Relaxed structures: TiPtSe2Te2

Hydrostatic pressure was applied to TiPtSe2Te2. The atoms and the lattice relaxed at each pressure.

TiPtSe2Te2 (P-3m1), at 1 GPa, spin-polarized, relaxed in rev-vdW-DF2 (VASP):
{"group": "P-3m1", "cell": {"a": 3.806, "c": 11.227}, "sites": [["Pt", "1a", 0, 0, 0], ["Se", "2d", "1/3", "2/3", 0.3725], ["Te", "2d", "1/3", "2/3", 0.8659], ["Ti", "1b", 0, 0, 0.5]]}

TiPtSe2Te2 (P-3m1), at 2 GPa, spin-polarized, relaxed in rev-vdW-DF2 (VASP):
{"group": "P-3m1", "cell": {"a": 3.79, "c": 11.12}, "sites": [["Pt", "1a", 0, 0, 0], ["Se", "2d", "1/3", "2/3", 0.3712], ["Te", "2d", "1/3", "2/3", 0.8642], ["Ti", "1b", 0, 0, 0.5]]}

TiPtSe2Te2 (P-3m1), at 3 GPa, spin-polarized, relaxed in rev-vdW-DF2 (VASP):
{"group": "P-3m1", "cell": {"a": 3.774, "c": 11.035}, "sites": [["Pt", "1a", 0, 0, 0], ["Se", "2d", "1/3", "2/3", 0.3701], ["Te", "2d", "1/3", "2/3", 0.8628], ["Ti", "1b", 0, 0, 0.5]]}

TiPtSe2Te2 (P-3m1), at 4 GPa, spin-polarized, relaxed in rev-vdW-DF2 (VASP):
{"group": "P-3m1", "cell": {"a": 3.759, "c": 10.966}, "sites": [["Pt", "1a", 0, 0, 0], ["Se", "2d", "1/3", "2/3", 0.3691], ["Te", "2d", "1/3", "2/3", 0.8615], ["Ti", "1b", 0, 0, 0.5]]}
